Relaxed structures: Zn2SSe

In Zn2SSe, one S atom in 6 (site 1 of 3) was replaced by Cl or Sb. All runs used one cell of 24 atoms, in which the atoms and the lattice relaxed.

Zn2SSe (Pm), relaxed in r2SCAN:
{"group": "Pm", "cell": {"a": 6.77, "b": 3.909, "c": 9.566, "beta": 90.07}, "sites": [["S", "1a", 0.3342, 0, 0.9174], ["S", "1b", 0.1715, 0.5, 0.5882], ["S", "1b", 0.496, 0.5, 0.2459], ["Se", "1a", 0.0032, 0, 0.2542], ["Se", "1a", 0.662, 0, 0.5786], ["Se", "1b", 0.832, 0.5, 0.916], ["Zn", "1a", 0.0106, 0, 0.9996], ["Zn", "1a", 0.3257, 0, 0.6726], ["Zn", "1a", 0.6556, 0, 0.3235], ["Zn", "1b", 0.1778, 0.5, 0.343], ["Zn", "1b", 0.4892, 0.5, 0.0005], ["Zn", "1b", 0.8421, 0.5, 0.6606]]}

Zn2SSe (Pm), relaxed in PBEsol:
{"group": "Pm", "cell": {"a": 6.731, "b": 3.885, "c": 9.509, "beta": 90.06}, "sites": [["S", "1a", 0.3344, 0, 0.9174], ["S", "1b", 0.1719, 0.5, 0.5883], ["S", "1b", 0.4958, 0.5, 0.2458], ["Se", "1a", 0.0031, 0, 0.2544], ["Se", "1a", 0.662, 0, 0.5784], ["Se", "1b", 0.8318, 0.5, 0.9159], ["Zn", "1a", 0.0109, 0, 0.9996], ["Zn", "1a", 0.3256, 0, 0.6727], ["Zn", "1a", 0.6551, 0, 0.3232], ["Zn", "1b", 0.178, 0.5, 0.3433], ["Zn", "1b", 0.4889, 0.5, 0.0005], ["Zn", "1b", 0.8426, 0.5, 0.6604]]}

Zn2SSe (Pm), relaxed in PBE0:
{"group": "Pm", "cell": {"a": 6.806, "b": 3.929, "c": 9.62, "beta": 90.05}, "sites": [["S", "1a", 0.3342, 0, 0.9174], ["S", "1b", 0.1714, 0.5, 0.5881], ["S", "1b", 0.4961, 0.5, 0.2461], ["Se", "1a", 0.0032, 0, 0.2541], ["Se", "1a", 0.6621, 0, 0.5787], ["Se", "1b", 0.832, 0.5, 0.916], ["Zn", "1a", 0.0104, 0, 0.9995], ["Zn", "1a", 0.3258, 0, 0.6725], ["Zn", "1a", 0.6558, 0, 0.3238], ["Zn", "1b", 0.1775, 0.5, 0.3427], ["Zn", "1b", 0.4894, 0.5, 0.0006], ["Zn", "1b", 0.842, 0.5, 0.6607]]}

Zn2SSe (Pm), relaxed in HSE06:
{"group": "Pm", "cell": {"a": 6.813, "b": 3.933, "c": 9.63, "beta": 90.05}, "sites": [["S", "1a", 0.1714, 0, 0.588], ["S", "1a", 0.4961, 0, 0.2461], ["S", "1b", 0.3342, 0.5, 0.9174], ["Se", "1a", 0.832, 0, 0.916], ["Se", "1b", 0.0031, 0.5, 0.254], ["Se", "1b", 0.6622, 0.5, 0.5788], ["Zn", "1a", 0.1775, 0, 0.3427], ["Zn", "1a", 0.4895, 0, 0.0006], ["Zn", "1a", 0.842, 0, 0.6607], ["Zn", "1b", 0.0104, 0.5, 0.9995], ["Zn", "1b", 0.3258, 0.5, 0.6724], ["Zn", "1b", 0.6559, 0.5, 0.3238]]}

Cl substituting for S (site 1 of 3) in Zn2SSe (Pm), 1 in 6, relaxed in r2SCAN:
24
Lattice="0 -7.914 0 6.8221 -3.957 0.0159 0.0225 3.957 9.6516" pbc="T T T"
Cl 3.441 -5.935 2.355
S 3.468 -1.979 2.369
Se 6.79 -7.923 2.461
Se 6.79 -3.948 2.461
Zn 2.285 -3.809 3.183
Zn 2.285 -0.148 3.183
Zn 5.766 -5.935 3.402
Zn 5.618 -1.978 3.36
Se 2.318 -3.954 5.61
Se 2.318 -0.003 5.61
S 5.673 -5.935 5.716
S 5.667 -1.978 5.7
Zn 1.092 -1.978 6.414
Zn 1.088 1.978 6.375
Zn 4.627 -7.915 6.496
Zn 4.627 -3.956 6.496
Se 1.169 1.979 8.837
S 4.57 -3.967 8.857
Se 1.139 -1.978 8.87
S 4.57 0.01 8.857
Zn 3.498 -1.978 9.435
Zn 3.499 -5.935 9.644
Zn 6.774 -3.935 9.651
Zn 6.774 -0.022 9.651

Cl substituting for S (site 1 of 3) in Zn2SSe (Pm), 1 in 6, relaxed in PBEsol:
24
Lattice="0 -7.8715 0 6.7851 -3.9357 0.0134 0.019 3.9357 9.5755" pbc="T T T"
S 3.451 -1.968 2.346
Se 6.752 -7.885 2.437
Cl 3.421 -5.904 2.353
Se 6.752 -3.922 2.437
Zn 2.273 -3.787 3.157
Zn 2.273 -0.149 3.157
Zn 5.584 -1.968 3.337
Zn 5.739 -5.904 3.373
Se 2.305 -3.934 5.569
Se 2.305 -0.001 5.569
S 5.637 -5.904 5.672
S 5.631 -1.968 5.658
Zn 1.076 1.968 6.322
Zn 4.602 -7.873 6.444
Zn 4.602 -3.934 6.444
Zn 1.083 -1.968 6.352
S 4.541 -3.948 8.79
Se 1.126 -1.968 8.796
S 4.541 0.012 8.79
Se 1.161 1.968 8.769
Zn 3.477 -1.968 9.356
Zn 3.48 -5.904 9.562
Zn 6.732 -3.914 9.566
Zn 6.732 -0.022 9.566

Cl substituting for S (site 1 of 3) in Zn2SSe (Pm), 1 in 6, relaxed in HSE06:
24
Lattice="0 -7.9774 0 6.8666 -3.9887 0.0086 0.0122 3.9887 9.71" pbc="T T T"
Cl 3.469 -5.983 2.36
S 3.485 -1.994 2.383
Se 6.834 -7.988 2.473
Se 6.834 -3.978 2.473
Zn 2.308 -3.851 3.201
Zn 2.308 -0.138 3.201
Zn 5.812 -5.983 3.409
Zn 5.652 -1.994 3.37
Se 2.32 -3.984 5.649
Se 2.32 -0.005 5.649
S 5.705 -5.983 5.738
S 5.697 -1.994 5.726
Zn 1.089 1.994 6.414
Zn 4.648 -7.977 6.523
Zn 4.648 -3.989 6.523
Zn 1.093 -1.994 6.46
S 4.588 -4.001 8.9
Se 1.128 -1.994 8.93
S 4.588 0.013 8.9
Se 1.161 1.994 8.894
Zn 3.511 -1.994 9.48
Zn 3.507 -5.983 9.703
Zn 6.806 -3.965 9.707
Zn 6.806 -0.024 9.707

Sb substituting for S (site 1 of 3) in Zn2SSe (Pm), 1 in 6, spin-polarized, relaxed in r2SCAN:
24
Lattice="0 -7.9183 0 6.7623 -3.9591 0.0205 0.0288 3.9591 9.7652" pbc="T T T"
Sb 3.407 -5.939 2.36
S 3.427 -1.98 2.391
Se 6.736 -7.914 2.487
Se 6.736 -3.964 2.487
Zn 2.298 -3.822 3.269
Zn 2.298 -0.137 3.269
Zn 5.574 -1.98 3.371
Zn 5.713 -5.939 3.502
Se 2.271 -3.927 5.713
S 5.618 -1.98 5.731
Se 2.271 -0.032 5.713
S 5.65 -5.939 5.797
Zn 4.587 -7.913 6.546
Zn 4.587 -3.965 6.546
Zn 1.085 1.98 6.459
Zn 1.078 -1.98 6.562
S 4.543 -3.991 8.886
S 4.543 0.032 8.886
Se 1.151 1.98 8.937
Se 1.122 -1.98 8.968
Zn 3.511 -1.98 9.596
Zn 3.482 -5.939 9.754
Zn 6.709 -3.945 9.769
Zn 6.709 -0.014 9.769

Sb substituting for S (site 1 of 3) in Zn2SSe (Pm), 1 in 6, spin-polarized, relaxed in PBEsol:
24
Lattice="0 -7.87 0 6.7162 -3.935 0.0207 0.029 3.935 9.7098" pbc="T T T"
Sb 3.387 -5.902 2.343
S 3.406 -1.968 2.372
Se 6.689 -7.866 2.471
Se 6.689 -3.939 2.471
Zn 2.283 -3.795 3.25
Zn 2.283 -0.14 3.25
Zn 5.535 -1.968 3.354
Zn 5.676 -5.903 3.489
Se 2.255 -3.902 5.679
S 5.576 -1.968 5.699
Se 2.255 -0.033 5.679
S 5.61 -5.903 5.769
Zn 1.075 1.968 6.419
Zn 4.557 -7.865 6.509
Zn 4.557 -3.94 6.509
Zn 1.069 -1.968 6.531
S 4.511 -3.968 8.835
S 4.511 0.033 8.835
Se 1.117 -1.967 8.926
Se 1.145 1.968 8.883
Zn 3.495 -1.967 9.534
Zn 3.461 -5.903 9.7
Zn 6.661 -3.918 9.716
Zn 6.661 -0.017 9.716
